Relaxed structures: CaRuO4F

In CaRuO4F, every Ca atom was replaced by Mg or Sr. Each began in the structure of CaRuO4F, and the atoms and the lattice relaxed within its symmetry.

CaRuO4F (C2/m), spin-polarized, relaxed in HSE06 (our DFT code):
{"group": "C2/m", "cell": {"a": 9.457, "b": 7.502, "c": 7.087, "beta": 105.14}, "sites": [["Ca", "4i", 0.1842, 0, 0.1091], ["F", "4i", 0.0268, 0, 0.8263], ["O", "4i", 0.0375, 0.5, 0.755], ["O", "4i", 0.2499, 0, 0.4888], ["O", "8j", 0.1916, 0.3198, 0.1553], ["Ru", "4i", 0.1464, 0.5, 0.2785]]}

CaRuO4F (C2/m), spin-polarized, relaxed in HISS (our DFT code):
{"group": "C2/m", "cell": {"a": 9.411, "b": 7.462, "c": 7.028, "beta": 105.0}, "sites": [["Ca", "4i", 0.1855, 0, 0.109], ["F", "4i", 0.0267, 0, 0.8245], ["O", "4i", 0.0371, 0.5, 0.7567], ["O", "4i", 0.2481, 0.5, 0.5112], ["O", "8j", 0.1918, 0.3203, 0.1555], ["Ru", "4i", 0.1462, 0.5, 0.2782]]}

CaRuO4F (C2/m), spin-polarized, relaxed in LDA (SIESTA):
{"group": "C2/m", "cell": {"a": 9.353, "b": 7.3, "c": 6.787, "beta": 107.82}, "sites": [["Ca", "4i", 0.186, 0, 0.0925], ["F", "4i", 0.0085, 0, 0.8071], ["O", "4i", 0.0466, 0.5, 0.8104], ["O", "4i", 0.2088, 0.5, 0.5373], ["O", "8j", 0.2146, 0.3126, 0.1701], ["Ru", "4i", 0.1471, 0.5, 0.2724]]}

MgRuO4F (C2/m), spin-polarized, relaxed in HSE06 (our DFT code):
{"group": "C2/m", "cell": {"a": 8.465, "b": 7.132, "c": 8.258, "beta": 118.77}, "sites": [["F", "4i", 0.1039, 0, 0.9309], ["Mg", "4i", 0.1531, 0, 0.1832], ["O", "4i", 0.0657, 0.5, 0.7048], ["O", "4i", 0.1948, 0, 0.4618], ["O", "8j", 0.1647, 0.2994, 0.2127], ["Ru", "4i", 0.1429, 0.5, 0.3103]]}

MgRuO4F (C2/m), spin-polarized, relaxed in HISS (our DFT code):
{"group": "C2/m", "cell": {"a": 8.416, "b": 7.092, "c": 8.194, "beta": 118.51}, "sites": [["F", "4i", 0.1038, 0, 0.9295], ["Mg", "4i", 0.1539, 0, 0.1837], ["O", "4i", 0.0651, 0.5, 0.7051], ["O", "4i", 0.1967, 0, 0.4632], ["O", "8j", 0.1644, 0.2998, 0.2124], ["Ru", "4i", 0.1427, 0.5, 0.3094]]}

SrRuO4F (C2/m), spin-polarized, relaxed in r2SCAN (our DFT code):
{"group": "C2/m", "cell": {"a": 9.644, "b": 7.884, "c": 7.158, "beta": 102.89}, "sites": [["F", "4i", 0.0362, 0, 0.8211], ["O", "4i", 0.0321, 0.5, 0.7352], ["O", "4i", 0.2455, 0, 0.501], ["O", "8j", 0.184, 0.3259, 0.1459], ["Ru", "4i", 0.1468, 0.5, 0.2753], ["Sr", "4i", 0.1898, 0, 0.1195]]}

SrRuO4F (C2/m), spin-polarized, relaxed in HSE06 (our DFT code):
{"group": "C2/m", "cell": {"a": 9.915, "b": 7.878, "c": 7.25, "beta": 103.98}, "sites": [["F", "4i", 0.0282, 0, 0.8234], ["O", "4i", 0.0296, 0.5, 0.758], ["O", "4i", 0.2402, 0.5, 0.5016], ["O", "8j", 0.1901, 0.3275, 0.1561], ["Ru", "4i", 0.1452, 0.5, 0.2747], ["Sr", "4i", 0.188, 0, 0.113]]}

SrRuO4F (C2/m), spin-polarized, relaxed in HISS (our DFT code):
{"group": "C2/m", "cell": {"a": 9.855, "b": 7.833, "c": 7.197, "beta": 103.87}, "sites": [["F", "4i", 0.0286, 0, 0.822], ["O", "4i", 0.0294, 0.5, 0.7589], ["O", "4i", 0.2388, 0.5, 0.5012], ["O", "8j", 0.19, 0.3279, 0.1562], ["Ru", "4i", 0.145, 0.5, 0.2744], ["Sr", "4i", 0.1892, 0, 0.1136]]}

SrRuO4F (C2/m), spin-polarized, relaxed in LDA (SIESTA):
{"group": "C2/m", "cell": {"a": 9.689, "b": 7.713, "c": 6.992, "beta": 105.52}, "sites": [["F", "4i", 0.0215, 0, 0.8076], ["O", "4i", 0.0397, 0.5, 0.7883], ["O", "4i", 0.217, 0.5, 0.5187], ["O", "8j", 0.1995, 0.3221, 0.153], ["Ru", "4i", 0.1446, 0.5, 0.2665], ["Sr", "4i", 0.1889, 0, 0.1067]]}

SrRuO4F (C2/m), held on the lattice of CaRuO4F, spin-polarized, relaxed in PBEsol (our DFT code):
{"group": "C2/m", "cell": {"a": 9.466, "b": 7.509, "c": 7.012, "beta": 107.26}, "sites": [["F", "4i", 0.0292, 0, 0.809], ["O", "4i", 0.0309, 0.5, 0.7197], ["O", "4i", 0.2322, 0, 0.4927], ["O", "8j", 0.1733, 0.3218, 0.1293], ["Ru", "4i", 0.1481, 0.5, 0.2719], ["Sr", "4i", 0.1938, 0, 0.1179]]}

SrRuO4F (C2/m), held on the lattice of CaRuO4F, spin-polarized, relaxed in r2SCAN (our DFT code):
{"group": "C2/m", "cell": {"a": 9.194, "b": 7.554, "c": 7.003, "beta": 105.34}, "sites": [["F", "4i", 0.0502, 0, 0.8142], ["O", "4i", 0.0262, 0.5, 0.7041], ["O", "4i", 0.2232, 0, 0.5066], ["O", "8j", 0.1642, 0.3209, 0.1169], ["Ru", "4i", 0.1525, 0.5, 0.2645], ["Sr", "4i", 0.1936, 0, 0.138]]}

SrRuO4F (C2/m), held on the lattice of CaRuO4F, spin-polarized, relaxed in HSE06 (our DFT code):
{"group": "C2/m", "cell": {"a": 9.461, "b": 7.501, "c": 7.09, "beta": 105.14}, "sites": [["F", "4i", 0.0285, 0, 0.8121], ["O", "4i", 0.0304, 0.5, 0.7192], ["O", "4i", 0.2303, 0, 0.4925], ["O", "8j", 0.1825, 0.3244, 0.1494], ["Ru", "4i", 0.149, 0.5, 0.2873], ["Sr", "4i", 0.1936, 0, 0.11]]}

SrRuO4F (C2/m), held on the lattice of CaRuO4F, spin-polarized, relaxed in HISS (our DFT code):
{"group": "C2/m", "cell": {"a": 9.399, "b": 7.466, "c": 7.034, "beta": 105.0}, "sites": [["F", "4i", 0.0294, 0, 0.8102], ["O", "4i", 0.0304, 0.5, 0.7184], ["O", "4i", 0.2313, 0, 0.493], ["O", "8j", 0.1815, 0.3247, 0.1492], ["Ru", "4i", 0.1486, 0.5, 0.2872], ["Sr", "4i", 0.1943, 0, 0.1108]]}
